Relaxed structures: ZrC

Shear strain was applied to ZrC between [110] and [001]. The strain is the decrease of the right angle between them, in hundredths of a radian. Only the atoms relaxed in the strained cells.

ZrC (Fm-3m), +1.12% shear strain between [110] and [001], relaxed in PBE (VASP):
{"group": "C2/m", "cell": {"a": 5.738, "b": 3.33, "c": 3.33, "beta": 124.84}, "sites": [["C", "2d", 0, 0.5, 0.5], ["Zr", "2a", 0, 0, 0]]}

ZrC (Fm-3m), +2.25% shear strain between [110] and [001], relaxed in PBE (VASP):
{"group": "C2/m", "cell": {"a": 5.707, "b": 3.33, "c": 3.331, "beta": 124.4}, "sites": [["C", "2d", 0, 0.5, 0.5], ["Zr", "2a", 0, 0, 0]]}

ZrC (Fm-3m), +3.38% shear strain between [110] and [001], relaxed in PBE (VASP):
{"group": "C2/m", "cell": {"a": 5.677, "b": 3.33, "c": 3.331, "beta": 123.97}, "sites": [["C", "2d", 0, 0.5, 0.5], ["Zr", "2a", 0, 0, 0]]}
